Relaxed structures: Sr4AuGa

In Sr4AuGa, every Sr atom was replaced by Ca, Ba or La. Each began in the structure of Sr4AuGa, and the atoms and the lattice relaxed within its symmetry.

Sr4AuGa (P4/mmm), relaxed in PBEsol (our DFT code):
{"group": "P4/mmm", "cell": {"a": 3.841, "c": 14.23}, "sites": [["Au", "1a", 0, 0, 0], ["Ga", "1d", 0.5, 0.5, 0.5], ["Sr", "2g", 0, 0, 0.3692], ["Sr", "2h", 0.5, 0.5, 0.1252]]}

Sr4AuGa (P4/mmm), relaxed in SG4 (VASP):
{"group": "P4/mmm", "cell": {"a": 3.853, "c": 14.33}, "sites": [["Au", "1a", 0, 0, 0], ["Ga", "1d", 0.5, 0.5, 0.5], ["Sr", "2g", 0, 0, 0.369], ["Sr", "2h", 0.5, 0.5, 0.1252]]}

Sr4AuGa (P4/mmm), relaxed in r2SCAN+SOC (our DFT code):
{"group": "P4/mmm", "cell": {"a": 3.887, "c": 14.614}, "sites": [["Au", "1a", 0, 0, 0], ["Ga", "1d", 0.5, 0.5, 0.5], ["Sr", "2g", 0, 0, 0.3709], ["Sr", "2h", 0.5, 0.5, 0.1235]]}

Sr4AuGa (P4/mmm), relaxed in HSE06 (our DFT code):
{"group": "P4/mmm", "cell": {"a": 3.93, "c": 14.611}, "sites": [["Au", "1a", 0, 0, 0], ["Ga", "1d", 0.5, 0.5, 0.5], ["Sr", "2g", 0, 0, 0.3709], ["Sr", "2h", 0.5, 0.5, 0.1258]]}

Sr4AuGa (P4/mmm), relaxed in WC (SIESTA):
{"group": "P4/mmm", "cell": {"a": 3.843, "c": 14.089}, "sites": [["Au", "1a", 0, 0, 0], ["Ga", "1d", 0.5, 0.5, 0.5], ["Sr", "2g", 0, 0, 0.3654], ["Sr", "2h", 0.5, 0.5, 0.1272]]}

Ca4AuGa (P4/mmm), relaxed in r2SCAN (our DFT code):
{"group": "P4/mmm", "cell": {"a": 3.658, "c": 13.421}, "sites": [["Au", "1a", 0, 0, 0], ["Ca", "2g", 0, 0, 0.3664], ["Ca", "2h", 0.5, 0.5, 0.1277], ["Ga", "1d", 0.5, 0.5, 0.5]]}

Ca4AuGa (P4/mmm), relaxed in PBEsol (our DFT code):
{"group": "P4/mmm", "cell": {"a": 3.621, "c": 13.159}, "sites": [["Au", "1a", 0, 0, 0], ["Ca", "2g", 0, 0, 0.3642], ["Ca", "2h", 0.5, 0.5, 0.1289], ["Ga", "1d", 0.5, 0.5, 0.5]]}

Ca4AuGa (P4/mmm), relaxed in SG4 (VASP):
{"group": "P4/mmm", "cell": {"a": 3.631, "c": 13.223}, "sites": [["Au", "1a", 0, 0, 0], ["Ca", "2g", 0, 0, 0.3641], ["Ca", "2h", 0.5, 0.5, 0.1292], ["Ga", "1d", 0.5, 0.5, 0.5]]}

Ca4AuGa (P4/mmm), relaxed in r2SCAN+SOC (our DFT code):
{"group": "P4/mmm", "cell": {"a": 3.652, "c": 13.433}, "sites": [["Au", "1a", 0, 0, 0], ["Ca", "2g", 0, 0, 0.3667], ["Ca", "2h", 0.5, 0.5, 0.1278], ["Ga", "1d", 0.5, 0.5, 0.5]]}

Ca4AuGa (P4/mmm), relaxed in HSE06 (our DFT code):
{"group": "P4/mmm", "cell": {"a": 3.706, "c": 13.367}, "sites": [["Au", "1a", 0, 0, 0], ["Ca", "2g", 0, 0, 0.3673], ["Ca", "2h", 0.5, 0.5, 0.1306], ["Ga", "1d", 0.5, 0.5, 0.5]]}

Ca4AuGa (P4/mmm), relaxed in WC (SIESTA):
{"group": "P4/mmm", "cell": {"a": 3.627, "c": 13.073}, "sites": [["Au", "1a", 0, 0, 0], ["Ca", "2g", 0, 0, 0.3623], ["Ca", "2h", 0.5, 0.5, 0.1314], ["Ga", "1d", 0.5, 0.5, 0.5]]}

Ba4AuGa (P4/mmm), relaxed in SG4 (VASP):
{"group": "P4/mmm", "cell": {"a": 4.018, "c": 15.007}, "sites": [["Au", "1a", 0, 0, 0], ["Ba", "2g", 0, 0, 0.3749], ["Ba", "2h", 0.5, 0.5, 0.1221], ["Ga", "1d", 0.5, 0.5, 0.5]]}

Ba4AuGa (P4/mmm), relaxed in HSE06 (our DFT code):
{"group": "P4/mmm", "cell": {"a": 4.116, "c": 15.655}, "sites": [["Au", "1a", 0, 0, 0], ["Ba", "2g", 0, 0, 0.3746], ["Ba", "2h", 0.5, 0.5, 0.1203], ["Ga", "1d", 0.5, 0.5, 0.5]]}

Ba4AuGa (P4/mmm), relaxed in WC (SIESTA):
{"group": "P4/mmm", "cell": {"a": 4.026, "c": 14.327}, "sites": [["Au", "1a", 0, 0, 0], ["Ba", "2g", 0, 0, 0.368], ["Ba", "2h", 0.5, 0.5, 0.1268], ["Ga", "1d", 0.5, 0.5, 0.5]]}

La4AuGa (P4/mmm), relaxed in PBEsol (our DFT code):
{"group": "P4/mmm", "cell": {"a": 3.849, "c": 11.128}, "sites": [["Au", "1a", 0, 0, 0], ["Ga", "1d", 0.5, 0.5, 0.5], ["La", "2g", 0, 0, 0.3532], ["La", "2h", 0.5, 0.5, 0.1506]]}

La4AuGa (P4/mmm), relaxed in SG4 (VASP):
{"group": "P4/mmm", "cell": {"a": 3.843, "c": 11.182}, "sites": [["Au", "1a", 0, 0, 0], ["Ga", "1d", 0.5, 0.5, 0.5], ["La", "2g", 0, 0, 0.3538], ["La", "2h", 0.5, 0.5, 0.1498]]}

La4AuGa (P4/mmm), relaxed in r2SCAN+SOC (our DFT code):
{"group": "P4/mmm", "cell": {"a": 3.9, "c": 11.65}, "sites": [["Au", "1a", 0, 0, 0], ["Ga", "1d", 0.5, 0.5, 0.5], ["La", "2g", 0, 0, 0.3569], ["La", "2h", 0.5, 0.5, 0.1467]]}

La4AuGa (P4/mmm), relaxed in WC (SIESTA):
{"group": "P4/mmm", "cell": {"a": 3.821, "c": 11.585}, "sites": [["Au", "1a", 0, 0, 0], ["Ga", "1d", 0.5, 0.5, 0.5], ["La", "2g", 0, 0, 0.3552], ["La", "2h", 0.5, 0.5, 0.1484]]}

Ca4AuGa (P4/mmm), held on the lattice of Sr4AuGa, relaxed in r2SCAN (our DFT code):
{"group": "P4/mmm", "cell": {"a": 3.891, "c": 14.616}, "sites": [["Au", "1a", 0, 0, 0], ["Ca", "2g", 0, 0, 0.3762], ["Ca", "2h", 0.5, 0.5, 0.1167], ["Ga", "1d", 0.5, 0.5, 0.5]]}

Ca4AuGa (P4/mmm), held on the lattice of Sr4AuGa, relaxed in PBEsol (our DFT code):
{"group": "P4/mmm", "cell": {"a": 3.841, "c": 14.23}, "sites": [["Au", "1a", 0, 0, 0], ["Ca", "2g", 0, 0, 0.3734], ["Ca", "2h", 0.5, 0.5, 0.1188], ["Ga", "1d", 0.5, 0.5, 0.5]]}

Ca4AuGa (P4/mmm), held on the lattice of Sr4AuGa, relaxed in SG4 (VASP):
{"group": "P4/mmm", "cell": {"a": 3.852, "c": 14.33}, "sites": [["Au", "1a", 0, 0, 0], ["Ca", "2g", 0, 0, 0.3731], ["Ca", "2h", 0.5, 0.5, 0.1189], ["Ga", "1d", 0.5, 0.5, 0.5]]}

Ca4AuGa (P4/mmm), held on the lattice of Sr4AuGa, relaxed in r2SCAN+SOC (our DFT code):
{"group": "P4/mmm", "cell": {"a": 3.887, "c": 14.613}, "sites": [["Au", "1a", 0, 0, 0], ["Ca", "2g", 0, 0, 0.3763], ["Ca", "2h", 0.5, 0.5, 0.1163], ["Ga", "1d", 0.5, 0.5, 0.5]]}

Ca4AuGa (P4/mmm), held on the lattice of Sr4AuGa, relaxed in HSE06 (our DFT code):
{"group": "P4/mmm", "cell": {"a": 3.93, "c": 14.611}, "sites": [["Au", "1a", 0, 0, 0], ["Ca", "2g", 0, 0, 0.3764], ["Ca", "2h", 0.5, 0.5, 0.1182], ["Ga", "1d", 0.5, 0.5, 0.5]]}

Ca4AuGa (P4/mmm), held on the lattice of Sr4AuGa, relaxed in WC (SIESTA):
{"group": "P4/mmm", "cell": {"a": 3.842, "c": 14.095}, "sites": [["Au", "1a", 0, 0, 0], ["Ca", "2g", 0, 0, 0.3701], ["Ca", "2h", 0.5, 0.5, 0.1214], ["Ga", "1d", 0.5, 0.5, 0.5]]}
